Pb4Po3Te (Pm-3m)

Pb4Po3Te was modelled from YPo (Fm-3m) by replacing 25% of the Po by Te in an ordered pattern, then replacing Y by Pb.

r2SCAN: meta-GGA DFT (our DFT code), gave the structure
PBEsol: plane-wave DFT (our DFT code), relaxed for itself
PET-MAD-S 1.6: machine-learned potential, relaxed for itself
mBEEF: meta-GGA DFT (VASP), relaxed for itself

Computing times, on virtual CPUs of a shared AMD EPYC server
Method | k-points | One run
r2SCAN (our DFT code) | 6×6×6 | 67 s on 1 CPU
r2SCAN (VASP) | 6×6×6 | not given
PBEsol (our DFT code) | 6×6×6 | 45 s on 1 CPU
mBEEF (VASP) | 6×6×6 | not given
MS2 (VASP) | 6×6×6 | not given
HISS (our DFT code) | 5×5×5 | 44 s on 12 CPUs
HSE06 (our DFT code) | 5×5×5 | 47 s on 12 CPUs
PET-MAD-S 1.6 | n/a | under 1 s on 1 CPU
One run is the wall time to compute the 8-atom cell from scratch, at fixed geometry with those k-points, plus any analysis of its bands, orbitals and charges, which differs between methods.

Spin-orbit coupling is left out of the properties listed below, though the crystal holds Pb and Te. Spin-orbit coupling splits the 6p bands of Po by 2 eV or more, so the gaps, masses and densities of states of a method without it are rough. mBEEF is a meta-GGA that was fitted to molecules, solids and adsorption together. mBEEF typically makes a semiconductor's gap 0.5 eV too narrow.

data_Pb4Po3Te
_symmetry_space_group_name_H-M 'Pm-3m'
_symmetry_Int_Tables_number 221
_cell_length_a 6.635
_cell_length_b 6.635
_cell_length_c 6.635
_cell_angle_alpha 90
_cell_angle_beta 90
_cell_angle_gamma 90
loop_
_atom_site_label
_atom_site_fract_x
_atom_site_fract_y
_atom_site_fract_z
Pb1 0 0 0
Pb2 0 0.5 0.5
Te1 0.5 0.5 0.5
Po1 0 0 0.5

Property | r2SCAN | PBEsol | PET-MAD-S 1.6 | mBEEF
Band gap (eV) | 0.62 | 0.23 | n/a | 0.28
Formation energy (eV/atom) | −0.397 | −0.264 | −0.337 | −0.298
Volume per atom (Å³) | 36.51 | 35.02 | 36.67 | 35.44
Bulk modulus (GPa) | 40 | 43 | 38 | n/a
Shear modulus (GPa) | 24 | 25 | 14 | n/a
Debye temperature from elasticity (K) | 164 | 166 | 127 | n/a
Highest phonon at Γ (cm⁻¹) | n/a | 72 | 41 | n/a

In r2SCAN the gap is direct; the valence edge is mainly Po p and Pb s; the conduction edge is mainly Pb p.

At 0 K, PBEsol finds no imaginary vibration at the zone centre, though local-orbital optB88-vdW in the program SIESTA finds a vibration that is very soft or unstable.